Relaxed structures: NaZnP

In strained NaZnP, one Zn atom in 8 was replaced by Li, Cu or Ga. All runs used one cell of 24 atoms, in which the atoms and the lattice normal to the strained plane relaxed.

NaZnP (P4/nmm), under +3% of biaxial strain in the (001) plane, relaxed in PBE:
{"group": "P4/nmm", "origin": 2, "cell": {"a": 4.19, "c": 6.792}, "sites": [["Na", "2c", 0.25, 0.25, 0.6449], ["P", "2c", 0.25, 0.25, 0.2093], ["Zn", "2a", 0.25, 0.75, 0]]}

NaZnP (P4/nmm), under +3% of biaxial strain in the (001) plane, relaxed in r2SCAN+D3(BJ)-ATM:
{"group": "P4/nmm", "origin": 2, "cell": {"a": 4.19, "c": 6.622}, "sites": [["Na", "2c", 0.25, 0.25, 0.6467], ["P", "2c", 0.25, 0.25, 0.2087], ["Zn", "2a", 0.25, 0.75, 0]]}

Li substituting for Zn in NaZnP (P4/nmm), under +3% of biaxial strain in the (001) plane, 1 in 8, relaxed in PBE:
{"group": "I-4m2", "cell": {"a": 8.379, "c": 13.571}, "sites": [["Li", "2a", 0, 0, 0], ["Na", "8i", 0, 0.2471, 0.822], ["Na", "8i", 0, 0.2545, 0.3229], ["P", "8i", 0, 0.2508, 0.6029], ["P", "8i", 0, 0.2536, 0.1056], ["Zn", "2b", 0, 0, 0.5], ["Zn", "4f", 0, 0.5, 0.0031], ["Zn", "8g", 0.2426, 0.2426, 0]]}

Li substituting for Zn in NaZnP (P4/nmm), under +3% of biaxial strain in the (001) plane, 1 in 8, relaxed in r2SCAN+D3(BJ)-ATM:
{"group": "I-4m2", "cell": {"a": 8.379, "c": 13.229}, "sites": [["Li", "2a", 0, 0, 0], ["Na", "8i", 0, 0.2473, 0.8232], ["Na", "8i", 0, 0.254, 0.3238], ["P", "8i", 0, 0.2506, 0.6027], ["P", "8i", 0, 0.2545, 0.1053], ["Zn", "2b", 0, 0, 0.5], ["Zn", "4f", 0, 0.5, 0.0032], ["Zn", "8g", 0.2428, 0.2428, 0]]}

Cu substituting for Zn in NaZnP (P4/nmm), under +3% of biaxial strain in the (001) plane, 1 in 8, relaxed in PBE:
{"group": "I-4m2", "cell": {"a": 8.379, "c": 13.555}, "sites": [["Cu", "2a", 0, 0, 0], ["Na", "8i", 0, 0.2481, 0.8225], ["Na", "8i", 0, 0.2514, 0.3233], ["P", "8i", 0, 0.2471, 0.1053], ["P", "8i", 0, 0.2512, 0.603], ["Zn", "2b", 0, 0, 0.5], ["Zn", "4f", 0, 0.5, 0.0018], ["Zn", "8g", 0.2437, 0.2437, 0]]}

Cu substituting for Zn in NaZnP (P4/nmm), under +3% of biaxial strain in the (001) plane, 1 in 8, relaxed in r2SCAN+D3(BJ)-ATM:
{"group": "I-4m2", "cell": {"a": 8.379, "c": 13.2}, "sites": [["Cu", "2a", 0, 0, 0], ["Na", "8i", 0, 0.2476, 0.8234], ["Na", "8i", 0, 0.2513, 0.3245], ["P", "8i", 0, 0.2476, 0.1052], ["P", "8i", 0, 0.2512, 0.6028], ["Zn", "2b", 0, 0, 0.5], ["Zn", "4f", 0, 0.5, 0.002], ["Zn", "8g", 0.2438, 0.2438, 0]]}

Ga substituting for Zn in NaZnP (P4/nmm), under +3% of biaxial strain in the (001) plane, 1 in 8, relaxed in PBE:
{"group": "I-4m2", "cell": {"a": 8.379, "c": 13.541}, "sites": [["Ga", "2a", 0, 0, 0], ["Na", "8i", 0, 0.2481, 0.3218], ["Na", "8i", 0, 0.253, 0.8233], ["P", "8i", 0, 0.2494, 0.6056], ["P", "8i", 0, 0.2502, 0.1025], ["Zn", "2b", 0, 0, 0.5], ["Zn", "4f", 0, 0.5, 0.0002], ["Zn", "8g", 0.2457, 0.2457, 0.5]]}

Ga substituting for Zn in NaZnP (P4/nmm), under +3% of biaxial strain in the (001) plane, 1 in 8, relaxed in r2SCAN+D3(BJ)-ATM:
{"group": "I-4m2", "cell": {"a": 8.379, "c": 13.18}, "sites": [["Ga", "2a", 0, 0, 0], ["Na", "8i", 0, 0.248, 0.3227], ["Na", "8i", 0, 0.253, 0.8245], ["P", "8i", 0, 0.2495, 0.6054], ["P", "8i", 0, 0.2497, 0.102], ["Zn", "2b", 0, 0, 0.5], ["Zn", "4f", 0, 0.5, 0.0002], ["Zn", "8g", 0.2454, 0.2454, 0.5]]}
